Relaxed structures: Ca2YAg

One point defect at a time was put into Ca2YAg: Y vacancy; Ag vacancy. The perfect cell has 32 atoms. Its lattice was held, and the atoms relaxed.

A neutral Y vacancy in Ca2YAg (P4mm), 32-atom cell, relaxed in r2SCAN:
{"group": "I4mm", "cell": {"a": 10.435, "c": 19.037}, "sites": [["Ag", "8d", 0, 0.2542, 0.5955], ["Ag", "8d", 0, 0.2727, 0.1003], ["Ca", "2a", 0, 0, 0.1592], ["Ca", "2a", 0, 0, 0.4959], ["Ca", "4b", 0, 0.5, 0.494], ["Ca", "8c", 0.2315, 0.2315, 0.9967], ["Ca", "8d", 0, 0.2494, 0.8298], ["Ca", "8d", 0, 0.2499, 0.3335], ["Y", "2a", 0, 0, 0.6793], ["Y", "4b", 0, 0.5, 0.1867], ["Y", "8c", 0.2464, 0.2464, 0.6823]]}

A neutral Y vacancy in Ca2YAg (P4mm), 32-atom cell, relaxed in PBEsol:
{"group": "I4mm", "cell": {"a": 10.316, "c": 18.527}, "sites": [["Ag", "8d", 0, 0.2557, 0.5957], ["Ag", "8d", 0, 0.2748, 0.0998], ["Ca", "2a", 0, 0, 0.1564], ["Ca", "2a", 0, 0, 0.4954], ["Ca", "4b", 0, 0.5, 0.492], ["Ca", "8c", 0.2335, 0.2335, 0.996], ["Ca", "8d", 0, 0.2485, 0.8301], ["Ca", "8d", 0, 0.2492, 0.3331], ["Y", "2a", 0, 0, 0.68], ["Y", "4b", 0, 0.5, 0.1895], ["Y", "8c", 0.2468, 0.2468, 0.6836]]}

A neutral Ag vacancy in Ca2YAg (P4mm), 32-atom cell, relaxed in r2SCAN:
{"group": "I4mm", "cell": {"a": 10.435, "c": 19.037}, "sites": [["Ag", "2a", 0, 0, 0.6037], ["Ag", "4b", 0, 0.5, 0.1025], ["Ag", "8c", 0.2496, 0.2496, 0.1029], ["Ca", "2a", 0, 0, 0.3384], ["Ca", "2a", 0, 0, 0.8381], ["Ca", "4b", 0, 0.5, 0.3375], ["Ca", "8c", 0.2493, 0.2493, 0.3375], ["Ca", "8d", 0, 0.2501, 0.502], ["Ca", "8d", 0, 0.2507, 0.0012], ["Y", "8d", 0, 0.2492, 0.1869], ["Y", "8d", 0, 0.2515, 0.6878]]}

A neutral Ag vacancy in Ca2YAg (P4mm), 32-atom cell, relaxed in PBEsol:
{"group": "I4mm", "cell": {"a": 10.316, "c": 18.527}, "sites": [["Ag", "2a", 0, 0, 0.6035], ["Ag", "4b", 0, 0.5, 0.1023], ["Ag", "8c", 0.2495, 0.2495, 0.1028], ["Ca", "2a", 0, 0, 0.3386], ["Ca", "2a", 0, 0, 0.8375], ["Ca", "4b", 0, 0.5, 0.3372], ["Ca", "8c", 0.2494, 0.2494, 0.3372], ["Ca", "8d", 0, 0.2502, 0.501], ["Ca", "8d", 0, 0.2504, 0.0004], ["Y", "8d", 0, 0.2491, 0.1883], ["Y", "8d", 0, 0.2517, 0.689]]}
